Computed properties of YBi3Se4 (Pm-3m)

This crystal was built from BiSe (Fm-3m) by replacing 25% of the Bi by Y in an ordered pattern.

We optimised the atoms and lattice with plane-wave PBEsol in GPAW, keeping the symmetry. For comparison we relaxed it with the machine-learned potential MACE-MPA-0.

Computing times, on virtual CPUs of a shared server
Method | k-points | One run
PBEsol (GPAW) | 7×7×7 | 92 s on 2 CPUs
MACE-MPA-0 | n/a | under 1 s on 1 CPU
One run is the wall time to compute the 8-atom cell from scratch, at fixed geometry with those k-points, plus any analysis of its bands, orbitals and charges, which differs between methods.

A machine-learned potential finds that this structure, once disturbed, distorts and gains at least 71 meV per atom. The density of states is a broadened average over interpolated bands, and can be 20% or more from the value at the Fermi level itself.

Cubic, Pm-3m (No. 221), with a = 6.011 Å
Se 1b (1/2, 1/2, 1/2), 3d (0, 0, 1/2)
Y 1a (0, 0, 0)
Bi 3c (0, 1/2, 1/2)

Property | PBEsol | MACE-MPA-0
Formation energy (eV/atom) | −0.512 | −0.484
Volume per atom (Å³) | 27.15 | 28.14
Density of states within 0.4 eV of E_F (states/eV per atom) | 0.70 | n/a

It has no band gap in PBEsol, and the states at the Fermi level are mainly Bi p and Y d.

At 0 K, MACE-MPA-0 finds it unstable, with imaginary vibration at the zone centre (down to 51i cm⁻¹).